Crystal record: Li4Er4Co7Ni3 (R-3m)

The starting structure is that of Sm2Co5Ga2 (R-3m), with Sm replaced by Er, the Co on one of its sites replaced by Ni, and Ga replaced by Li.

Method
VASP relaxed the atoms and the lattice in PBE, with PBE PAW potentials (Li_sv, Co, Ni_pv, Er_3), a 520 eV cutoff, Gaussian smearing of 0.1 eV and 6×6×6 k-points along the computed cell's own vectors. The spins are collinear and spin–orbit coupling is left out, so no moment has an orbital part. An atom's moment is the part within a sphere round it, so the atoms' moments needn't add up to the cell's. In a test, such moments on V to Ni lay typically 0.2 to 0.4 μB from measured ordered moments. In a test, a search of spin orders like the one below ended with antiparallel spins for three in four known antiferromagnets, and with parallel ones for seven in eight ferromagnets.

Computing times, on virtual CPUs of a shared Intel Xeon server
Method | k-points | Work | Runs | Total CPU time
PBE (VASP) | 6×6×6 | 1 cell of 18 atoms, relaxed | 4 | 6.4 h
A total includes any relaxation, mostly from another method's geometry, and further runs for band edges, spin states, other properties or references, whose cells and meshes can differ.

The 4f electrons of Er are frozen in the core, as in Er³⁺, so no computed moment includes theirs. By Hund's rules the free ion has 9 μB, from spin and orbit together, and a crystal's field can lower that. The PBE formation energy is against the pure elements, each relaxed by the same method, and has no fitted corrections. In a test on known compounds, such values lay typically 0.05 eV per atom from measured enthalpies, and over 0.18 in one case of ten. It doesn't show whether the crystal is stable against other compounds.

Results
Property | Method and value
Net spin moment of the 18-atom cell, without the 4f electrons of Er | PBE gives 7.33 μB
Formation energy | PBE gives −0.123 eV/atom
Volume | PBE gives 14.28 Å³ per atom

In PBE the state given has parallel spins, and no gap or one of under 0.1 eV. Its spins started with sizes of 2.5 μB on Co and 1.5 μB on Ni. The crystal was first relaxed from a start with parallel spins, and two other patterns of signs were then tried at that geometry. The first state is the one given. The nearest other had antiparallel spins that cancel, and lay 4 meV per atom of Co above it. So small a difference leaves the true order open. The relaxation kept the symmetry of the atoms and their starting spins. Any distortions of under 0.02 Å were then averaged out.

Structure
The crystal is trigonal (R-3m). Its 18-atom cell in JSON:
{"lattice_angstrom": [[4.9857, 0.0, 0.0], [-2.4928, -4.3177, 0.0], [0.0, 2.8785, -11.937]], "species": ["Li", "Li", "Li", "Li", "Co", "Co", "Co", "Co", "Co", "Co", "Co", "Ni", "Ni", "Ni", "Er", "Er", "Er", "Er"], "fractional": [[0.2788, 0.5577, 0.8365], [0.7212, 0.4423, 0.1635], [0.3889, 0.7777, 0.1666], [0.6111, 0.2223, 0.8334], [0.5, 0.0, 0.5], [0.613, 0.7199, 0.3329], [0.613, 0.226, 0.3329], [0.1069, 0.7199, 0.3329], [0.387, 0.2801, 0.6671], [0.387, 0.774, 0.6671], [0.8931, 0.2801, 0.6671], [0.5, 0.0, 0.0], [0.0, 0.5, 0.0], [0.5, 0.5, 0.0], [0.0492, 0.0983, 0.1475], [0.9508, 0.9017, 0.8525], [0.1475, 0.2949, 0.4424], [0.8525, 0.7051, 0.5576]]}

Spin moments in μB, without the 4f electrons of Er, in the same order of atoms:
PBE: −0.01 −0.01 −0.01 −0.01 1.03 1.24 1.24 1.24 1.24 1.24 1.24 0.06 0.06 0.06 −0.14 −0.14 −0.34 −0.34